Relaxed structures: TiFe2Al5

In TiFe2Al5, one Al atom in 20 (13-fold site) was replaced by Ga, Ge or Cd. All runs used one cell of 32 atoms, in which the atoms and the lattice relaxed.

TiFe2Al5 (I4/mmm), spin-polarized, relaxed in PBEsol (doubtful: it relaxed to a cell whose proportions differ from the given one's by over 8%):
{"group": "I4/mmm", "cell": {"a": 3.918, "c": 14.25}, "sites": [["Al", "2b", 0, 0, 0.5], ["Al", "8g", 0, 0.5, 0.1468], ["Fe", "4e", 0, 0, 0.2422], ["Ti", "2a", 0, 0, 0]]}

Ga substituting for Al (13-fold site) in TiFe2Al5 (I4/mmm), 1 in 20, spin-polarized, relaxed in r2SCAN:
32
Lattice="-1.9236 1.9236 -7.617 0.0009 -7.6926 0.0002 -7.6938 0.0009 0.0001" pbc="T T T"
Ti -5.772 -1.915 -7.581
Ti -1.921 -1.926 -7.609
Al -7.696 0.005 -7.615
Al -3.844 0.004 -7.592
Ti -5.775 1.918 -7.613
Al -7.693 -5.783 -5.556
Al -3.847 -5.784 -5.551
Ga -1.921 -3.85 -5.625
Al -5.773 -3.848 -5.574
Al -1.921 0.002 -5.552
Al -7.692 -1.906 -5.547
Al -3.847 -1.908 -5.549
Al -5.771 0.003 -5.453
Fe -5.768 -5.669 -3.871
Fe -5.765 -2.021 -3.875
Fe -1.927 -1.985 -3.856
Fe -1.926 -5.707 -3.85
Fe -7.733 -3.847 -3.762
Fe -3.808 -3.846 -3.765
Fe -7.78 0.006 -3.739
Fe -3.759 -0.001 -3.742
Al -5.769 -0.002 -2.159
Al -7.685 -5.767 -2.067
Al -3.855 -5.769 -2.068
Al -5.769 -3.843 -2.051
Al -7.684 -1.922 -2.069
Al -3.855 -1.923 -2.057
Al -1.925 -3.842 -2.016
Al -1.925 -0.004 -2.049
Al -5.759 -5.773 -0.034
Al -1.934 -5.772 -0.012
Ti -7.689 0.003 -0.026

Ga substituting for Al (13-fold site) in TiFe2Al5 (I4/mmm), 1 in 20, spin-polarized, relaxed in PBEsol (doubtful: it relaxed to a cell whose proportions differ from the given one's by over 8%):
32
Lattice="-1.9559 1.9557 -7.142 -0.0002 -7.8233 -0.0001 -7.825 -0.0002 0.0003" pbc="T T T"
Ti -5.872 -1.954 -7.127
Ti -1.953 -1.958 -7.129
Al -7.827 0.001 -7.14
Al -3.91 0.004 -7.125
Ti -5.869 1.954 -7.14
Ga -1.954 -3.915 -5.154
Al -5.87 -3.914 -5.053
Al -7.817 -5.891 -5.047
Al -3.921 -5.891 -5.045
Al -7.817 -1.932 -5.05
Al -3.921 -1.932 -5.046
Al -5.869 0.002 -5.01
Al -1.955 0.002 -5.012
Fe -5.869 -5.843 -3.681
Fe -1.956 -5.81 -3.68
Fe -5.87 -1.981 -3.685
Fe -1.955 -2.015 -3.684
Fe -7.863 -3.91 -3.476
Fe -3.874 -3.909 -3.479
Fe -7.838 -0.001 -3.443
Fe -3.899 -0.002 -3.445
Al -7.821 -5.869 -2.093
Al -3.917 -5.869 -2.098
Al -5.868 -3.91 -2.106
Al -7.82 -1.954 -2.09
Al -3.917 -1.954 -2.091
Al -5.868 -0.002 -2.119
Al -1.957 -0.002 -2.101
Al -1.957 -3.91 -2.031
Ti 0 -7.821 -0.001
Al -5.859 -5.868 -0.023
Al -1.967 -5.872 -0.006

Ga substituting for Al (13-fold site) in TiFe2Al5 (I4/mmm), 1 in 20, spin-polarized, relaxed in HSE06:
32
Lattice="-1.9557 1.8801 -7.6954 0.0076 -7.7285 -0.0545 -7.776 0.0076 -0.0098" pbc="T T T"
Ti -5.843 -1.973 -7.694
Ti -1.957 -1.989 -7.712
Al -7.791 -0.048 -7.715
Al -3.892 -5.878 -5.707
Al -7.783 -5.848 -5.721
Al -5.834 -3.913 -5.696
Ga -1.94 -3.909 -5.726
Al -3.904 -1.989 -5.665
Al -1.947 -0.044 -5.67
Al -7.772 -1.976 -5.64
Al -5.876 -0.036 -5.618
Fe -5.831 -5.734 -3.959
Fe -1.958 -5.741 -3.933
Fe -5.767 -1.955 -3.936
Fe -1.959 -1.914 -3.924
Fe -7.785 -3.951 -3.827
Fe -3.863 -3.972 -3.846
Fe -3.868 -0.083 -3.786
Fe -7.863 -0.007 -3.804
Al -7.777 -5.79 -2.095
Al -3.885 -5.794 -2.084
Al -5.822 -3.848 -2.076
Al -1.942 -3.841 -2.062
Al -7.738 -1.936 -2.11
Al -3.899 -1.938 -2.059
Al -5.849 0.003 -2.109
Al -1.935 0.012 -2.053
Al -5.82 -5.791 -0.063
Al -1.945 -5.796 -0.046
Al -1.937 -1.932 -0.018
Ti -7.774 0.001 -0.038
Ti -3.882 0.003 -0.014

Ge substituting for Al (13-fold site) in TiFe2Al5 (I4/mmm), 1 in 20, spin-polarized, relaxed in r2SCAN:
32
Lattice="-1.9316 1.9239 -7.5872 -0.0004 -7.6903 0.0016 -7.7213 -0.0004 -0.0015" pbc="T T T"
Ti -1.937 -5.751 -7.568
Ti -5.792 -1.912 -7.568
Al -7.736 0.008 -7.556
Al -3.849 0.007 -7.579
Ti -1.933 -1.939 -7.52
Al -5.791 -3.85 -5.584
Ge -1.931 -3.85 -5.589
Al -7.711 -5.803 -5.51
Al -3.872 -5.802 -5.519
Al -7.709 -1.883 -5.512
Al -3.874 -1.884 -5.512
Al -5.792 0.004 -5.504
Al -1.932 0.004 -5.398
Fe -1.935 -5.602 -3.874
Fe -1.928 -2.084 -3.883
Fe -5.788 -5.677 -3.83
Fe -7.664 -3.841 -3.763
Fe -3.921 -3.842 -3.765
Fe -5.795 -2.019 -3.837
Fe -7.632 0.002 -3.715
Fe -3.952 0.001 -3.717
Al -1.931 -0.004 -2.191
Al -7.742 -5.768 -2.071
Al -3.841 -5.765 -2.083
Al -7.743 -1.922 -2.062
Al -3.84 -1.925 -2.071
Al -5.794 -0.011 -2.055
Al -5.795 -3.838 -2.001
Al -1.928 -3.838 -2.021
Al -1.956 -5.776 -0.059
Al -5.764 -5.776 -0.035
Ti -3.854 -0.009 -0.029

Ge substituting for Al (13-fold site) in TiFe2Al5 (I4/mmm), 1 in 20, spin-polarized, relaxed in PBEsol (doubtful: it relaxed to a cell whose proportions differ from the given one's by over 8%):
32
Lattice="-1.962 1.9607 -7.093 -0.0001 -7.8421 0.0002 -7.85 -0.0001 0.0006" pbc="T T T"
Ti -1.966 -5.853 -7.064
Ti -5.886 -1.956 -7.084
Al -3.918 0.003 -7.077
Ti -1.963 -1.989 -7.048
Ge -1.965 -3.924 -5.052
Al -7.826 -5.918 -5.01
Al -3.949 -5.914 -5
Al -5.885 -3.923 -5.019
Al -7.826 -1.925 -5.01
Al -3.949 -1.927 -5.001
Al -5.887 0.002 -4.98
Al -1.962 0.002 -4.963
Fe -1.957 -5.818 -3.706
Fe -1.958 -2.025 -3.712
Fe -5.892 -5.858 -3.64
Fe -5.893 -1.984 -3.646
Fe -7.861 -3.923 -3.458
Fe -3.913 -3.918 -3.451
Fe -7.84 0.001 -3.414
Fe -3.934 -0.002 -3.412
Al -7.865 -5.881 -2.081
Al -3.909 -5.88 -2.099
Al -5.889 -3.918 -2.078
Al -7.865 -1.962 -2.087
Al -3.91 -1.962 -2.089
Al -5.889 -0.003 -2.084
Al -1.96 -0.003 -2.115
Al -1.96 -3.917 -2.04
Al -5.861 -5.882 -0.031
Al -1.989 -5.885 -0.015
Al -5.894 -1.96 -0.001
Ti -3.92 -0.004 -0.007

Ge substituting for Al (13-fold site) in TiFe2Al5 (I4/mmm), 1 in 20, spin-polarized, relaxed in HSE06:
32
Lattice="-1.8737 1.95 -7.7076 0.0119 -7.7541 0.0087 -7.7307 0.012 0.063" pbc="T T T"
Ti -1.859 -5.776 -7.664
Ti -5.735 -1.924 -7.671
Al -3.795 0.017 -7.685
Ti -1.876 -1.943 -7.648
Ge -1.861 -3.86 -5.667
Al -7.645 -5.811 -5.618
Al -3.822 -5.826 -5.626
Al -5.704 -3.863 -5.616
Al -7.655 -1.911 -5.617
Al -3.824 -1.871 -5.587
Al -5.733 0.024 -5.622
Al -1.874 0.003 -5.609
Fe -1.939 -5.779 -3.901
Fe -1.875 -2.018 -3.901
Fe -5.842 -1.935 -3.867
Fe -5.86 -5.771 -3.84
Fe -7.626 -3.88 -3.771
Fe -3.769 -3.876 -3.769
Fe -3.832 0.075 -3.777
Fe -7.629 0.013 -3.747
Al -3.854 -1.924 -2.058
Al -1.921 -0.033 -2.07
Al -7.744 -5.801 -1.974
Al -3.865 -5.817 -2.036
Al -5.79 -3.855 -1.988
Al -1.921 -3.863 -1.994
Al -7.73 -1.934 -1.977
Al -5.798 0.004 -2.003
Al -5.76 -5.807 0.015
Al -1.951 -5.814 0.001
Al -5.804 -1.928 0.044
Ti -3.855 0 0.008

Cd substituting for Al (13-fold site) in TiFe2Al5 (I4/mmm), 1 in 20, spin-polarized, relaxed in r2SCAN:
32
Lattice="-1.9295 1.9326 -7.6735 0.0022 -7.7294 -0.0003 -7.7142 0.0021 -0.0003" pbc="T T T"
Ti -5.785 -1.927 -7.669
Ti -5.795 1.929 -7.653
Cd -1.924 -3.863 -5.652
Al -7.705 -5.822 -5.583
Al -3.862 -5.822 -5.611
Al -5.783 -3.862 -5.608
Al -7.705 -1.905 -5.588
Al -3.864 -1.908 -5.614
Al -5.79 0.001 -5.556
Al -1.928 0 -5.631
Fe -5.76 -5.75 -3.886
Fe -5.758 -1.976 -3.885
Fe -1.956 -1.876 -3.85
Fe -1.952 -5.851 -3.85
Fe -7.769 -0.004 -3.77
Fe -3.811 -0.004 -3.792
Fe -7.668 -3.855 -3.723
Fe -3.896 -3.861 -3.741
Al -7.708 -5.807 -2.079
Al -3.858 -5.81 -2.065
Al -1.934 -3.862 -2.092
Al -7.71 -1.919 -2.083
Al -3.86 -1.918 -2.057
Al -5.782 0.001 -2.123
Al -5.777 -3.862 -2.046
Al -1.937 -0.001 -2.046
Ti -7.716 -3.829 -0.069
Ti -7.705 -0.032 -0.056
Al -5.774 -5.798 -0.027
Al -1.937 -5.798 -0.032
Al -5.779 -1.93 0
Al -1.934 -1.93 -0.005

Cd substituting for Al (13-fold site) in TiFe2Al5 (I4/mmm), 1 in 20, spin-polarized, relaxed in PBEsol:
32
Lattice="-1.9489 1.9544 -7.2822 0.0024 -7.8156 -0.0001 -7.7976 0.0024 0.0012" pbc="T T T"
Ti -5.855 -1.947 -7.259
Al -7.784 0.003 -7.279
Al -3.91 0.007 -7.261
Ti -5.857 1.951 -7.267
Cd -1.939 -3.911 -5.39
Al -5.853 -3.91 -5.16
Al -3.91 -1.909 -5.17
Al -1.943 0.004 -5.168
Al -7.783 -5.904 -5.15
Al -3.901 -5.9 -5.14
Al -7.792 -1.912 -5.134
Al -5.851 0.003 -5.07
Fe -5.843 -5.817 -3.755
Fe -5.836 -1.999 -3.764
Fe -1.937 -5.851 -3.664
Fe -1.979 -1.962 -3.673
Fe -7.856 -3.917 -3.508
Fe -3.841 -3.884 -3.533
Fe -7.867 0.005 -3.497
Fe -3.825 -0.009 -3.519
Al -5.841 -0.002 -2.208
Al -7.756 -5.869 -2.11
Al -3.929 -5.866 -2.13
Al -5.839 -3.903 -2.141
Al -7.761 -1.947 -2.129
Al -3.939 -1.943 -2.093
Al -1.958 -0.005 -2.058
Al -1.96 -3.9 -2.034
Al -5.823 -5.863 -0.061
Ti -7.788 -3.848 -0.063
Ti -7.784 -0.053 -0.073
Al -1.971 -5.865 -0.037

Cd substituting for Al (13-fold site) in TiFe2Al5 (I4/mmm), 1 in 20, spin-polarized, relaxed in HSE06:
32
Lattice="-2.0055 1.9607 -7.7862 0.0015 -7.841 0 -7.7283 0.0016 -0.0734" pbc="T T T"
Ti -5.87 -5.877 -7.82
Al -7.783 -5.902 -5.783
Al -3.939 -5.901 -5.76
Al -5.877 -3.919 -5.751
Al -7.782 -1.939 -5.787
Al -3.94 -1.937 -5.763
Al -5.878 0.001 -5.761
Cd -2.013 -3.919 -5.734
Al -2.013 0.001 -5.74
Fe -5.762 -5.892 -3.989
Fe -5.756 -1.948 -3.995
Fe -1.897 -5.935 -3.928
Fe -7.775 -3.919 -3.85
Fe -1.902 -1.903 -3.931
Fe -7.82 -0.001 -3.886
Fe -3.969 0.005 -3.867
Fe -4.026 -3.923 -3.805
Al -7.717 -5.888 -2.132
Al -3.856 -5.889 -2.101
Al -5.812 -3.918 -2.088
Al -1.947 -3.918 -2.094
Al -7.716 -1.952 -2.143
Al -3.857 -1.949 -2.105
Al -5.801 0 -2.109
Al -1.944 0.001 -2.062
Al -5.791 -5.881 -0.065
Ti -7.729 -3.88 -0.126
Al -5.79 -1.958 -0.059
Ti -7.728 -0.038 -0.117
Al -1.937 -5.877 -0.037
Ti -3.862 -3.922 -0.047
Al -1.94 -1.962 -0.033
